Relaxed structures: InGaN2

Hydrostatic pressure was applied to InGaN2. The atoms and the lattice relaxed at each pressure.

InGaN2 (P63mc), unstable to distortion according to a learned potential, relaxed in PBEsol (Quantum ESPRESSO):
{"group": "P6_3mc", "cell": {"a": 3.291, "c": 10.692}, "sites": [["Ga", "2a", 0, 0, 0.2817], ["In", "2b", "1/3", "2/3", 0.5217], ["N", "2a", 0, 0, 0.1049], ["N", "2b", "1/3", "2/3", 0.8517]]}

InGaN2 (P63mc), unstable to distortion according to a learned potential, relaxed in PBE (VASP):
{"group": "P6_3mc", "cell": {"a": 3.34, "c": 10.851}, "sites": [["Ga", "2a", 0, 0, 0.2817], ["In", "2b", "1/3", "2/3", 0.5231], ["N", "2a", 0, 0, 0.1052], ["N", "2b", "1/3", "2/3", 0.85]]}

InGaN2 (P63mc), at 2 GPa, relaxed in PBEsol (Quantum ESPRESSO):
{"group": "P6_3mc", "cell": {"a": 3.278, "c": 10.647}, "sites": [["Ga", "2a", 0, 0, 0.2817], ["In", "2b", "1/3", "2/3", 0.521], ["N", "2a", 0, 0, 0.105], ["N", "2b", "1/3", "2/3", 0.8523]]}

InGaN2 (P63mc), at 2 GPa, relaxed in PBE (VASP):
{"group": "P6_3mc", "cell": {"a": 3.323, "c": 10.795}, "sites": [["Ga", "2a", 0, 0, 0.2816], ["In", "2b", "1/3", "2/3", 0.5222], ["N", "2a", 0, 0, 0.1053], ["N", "2b", "1/3", "2/3", 0.8509]]}

InGaN2 (P63mc), at 4 GPa, relaxed in PBEsol (Quantum ESPRESSO):
{"group": "P6_3mc", "cell": {"a": 3.264, "c": 10.603}, "sites": [["Ga", "2a", 0, 0, 0.2817], ["In", "2b", "1/3", "2/3", 0.5203], ["N", "2a", 0, 0, 0.1051], ["N", "2b", "1/3", "2/3", 0.853]]}

InGaN2 (P63mc), at 4 GPa, relaxed in PBE (VASP):
{"group": "P6_3mc", "cell": {"a": 3.308, "c": 10.744}, "sites": [["Ga", "2a", 0, 0, 0.2816], ["In", "2b", "1/3", "2/3", 0.5214], ["N", "2a", 0, 0, 0.1053], ["N", "2b", "1/3", "2/3", 0.8516]]}

InGaN2 (P63mc), at 6 GPa, relaxed in PBEsol (Quantum ESPRESSO):
{"group": "P6_3mc", "cell": {"a": 3.251, "c": 10.564}, "sites": [["Ga", "2a", 0, 0, 0.2816], ["In", "2b", "1/3", "2/3", 0.5197], ["N", "2a", 0, 0, 0.1052], ["N", "2b", "1/3", "2/3", 0.8535]]}

InGaN2 (P63mc), at 6 GPa, relaxed in PBE (VASP):
{"group": "P6_3mc", "cell": {"a": 3.294, "c": 10.698}, "sites": [["Ga", "2a", 0, 0, 0.2815], ["In", "2b", "1/3", "2/3", 0.5207], ["N", "2a", 0, 0, 0.1054], ["N", "2b", "1/3", "2/3", 0.8523]]}

InGaN2 (P63mc), at 8 GPa, relaxed in PBEsol (Quantum ESPRESSO):
{"group": "P6_3mc", "cell": {"a": 3.239, "c": 10.529}, "sites": [["Ga", "2a", 0, 0, 0.2816], ["In", "2b", "1/3", "2/3", 0.5192], ["N", "2a", 0, 0, 0.1052], ["N", "2b", "1/3", "2/3", 0.854]]}

InGaN2 (P63mc), at 8 GPa, relaxed in PBE (VASP):
{"group": "P6_3mc", "cell": {"a": 3.28, "c": 10.657}, "sites": [["Ga", "2a", 0, 0, 0.2815], ["In", "2b", "1/3", "2/3", 0.5201], ["N", "2a", 0, 0, 0.1055], ["N", "2b", "1/3", "2/3", 0.8529]]}
